Hexagonal Cu6Ge2S from first principles

Cu6Ge2S was modelled from Pd6Ge2S (P-62m) by replacing Pd by Cu.

Structure relaxed by r2SCAN in our DFT code. Also run on that structure: the hybrid HSE06 (our DFT code). Relaxed separately: PBEsol (our DFT code).

Computing times, on virtual CPUs of a shared AMD EPYC server
Method | k-points | One run
r2SCAN (our DFT code) | 6×6×10 | 95 s on 1 CPU
r2SCAN (GPAW) | 6×6×10 | not given
PBEsol (our DFT code) | 6×6×10 | 52 s on 1 CPU
MS-PBEl (VASP) | 6×6×10 | not given
HSE06 (our DFT code) | 6×6×10 | 3.4 min on 8 CPUs
One run is the wall time to compute the 9-atom cell from scratch, at fixed geometry with those k-points, plus any analysis of its bands, orbitals and charges, which differs between methods.

A machine-learned potential finds that this structure, once disturbed, distorts and gains at least 53 meV per atom. The formation energy's elemental references include the S8 molecule. HSE06 tends to make a metal's bands too wide and its moments too large, so a GGA is often nearer to measurement. The density of states is a broadened average over interpolated bands, and can be 20% or more from the value at the Fermi level itself.

Formation energy (eV/atom): r2SCAN gives 0.122, PBEsol gives 0.081
Volume per atom (Å³): r2SCAN gives 13.45, PBEsol gives 13.01
Bulk modulus (GPa): PBEsol gives 127
Density of states at E_F (states/eV per atom): r2SCAN gives 0.28, HSE06 gives 0.20, PBEsol gives 0.28
Highest phonon at Γ (cm⁻¹): PBEsol gives 233

It has no band gap in r2SCAN. It has none in HSE06 either. The machine-learned potential MACE-MPA-0 has no result, as it relaxes the crystal to another structure.

At 0 K, PBEsol finds no imaginary vibration at the zone centre. In r2SCAN it is unstable against its elements.

The crystal is hexagonal (P-62m). Its primitive cell in fractional coordinates:
a, b, c = 6.73, 6.73, 3.086 Å; α, β, γ = 90°, 90°, 120°
S 0 0 0.5
Ge 0.6667 0.3333 0
Ge 0.3333 0.6667 0
Cu 0 0.715 0
Cu 0.715 0 0
Cu 0.285 0.285 0
Cu 0 0.3822 0.5
Cu 0.3822 0 0.5
Cu 0.6178 0.6178 0.5